Relaxed structures: GeTe

Hydrostatic pressure was applied to GeTe. The atoms and the lattice relaxed at each pressure.

GeTe (R3m), at 6 GPa, relaxed in PBEsol (VASP):
{"group": "R3m", "cell": {"a": 4.051, "c": 9.997}, "sites": [["Ge", "3a", 0, 0, 0.004], ["Te", "3a", 0, 0, 0.517]]}
